Li2BaGa2 (I4/mmm)

This crystal was modelled from Li2SrGa2 (I4/mmm; itself made from SrAg2Si2 by substitution) by replacing Sr by Ba.

VASP relaxed the cell in PBEsol, with PBE PAW potentials (Li_sv, Ga_d, Ba_sv), a 520 eV cutoff, Gaussian smearing of 0.1 eV. A copy was also relaxed with the machine-learned potential PET-OMAD-S and RPBE (GPAW).

Computing times, on virtual CPUs of a shared server
Method | k-points | One run
PBEsol (VASP) | 8×8×8 | not given
RPBE (GPAW) | 8×8×8 | 48 s on 2 CPUs
SCAN (GPAW) | 8×8×8 | 2.2 min on 2 CPUs
PET-OMAD-S | n/a | under 1 s on 1 CPU
One run is the wall time to compute the 5-atom cell from scratch, at fixed geometry with those k-points, plus any analysis of its bands, orbitals and charges, which differs between methods.

The density of states is a broadened average over interpolated bands, and can be 20% or more from the value at the Fermi level itself.

{"space_group": "I4/mmm (No. 139)", "abc_angstrom": [4.944, 4.944, 9.498], "angles": [90, 90, 90], "sites": [["Li", "4d", 0, 0.5, 0.25], ["Ga", "4e", 0, 0, 0.3718], ["Ba", "2a", 0, 0, 0]]}

At 0 K, PBEsol finds no imaginary vibration at the zone centre, though PET-OMAD-S finds it unstable, with imaginary vibration in a supercell of 40 atoms (down to 35i cm⁻¹).

Formation energy (eV/atom): PBEsol gives −0.294, PET-OMAD-S gives −0.290, RPBE gives −0.284
Volume per atom (Å³): PBEsol gives 23.22, PET-OMAD-S gives 23.24, RPBE gives 25.57
Bulk modulus (GPa): PET-OMAD-S gives 27
Density of states at E_F (states/eV per atom): PBEsol gives 0.39, RPBE gives 0.39
Highest phonon at Γ (cm⁻¹): PBEsol gives 316, PET-OMAD-S gives 293

It has no band gap in PBEsol.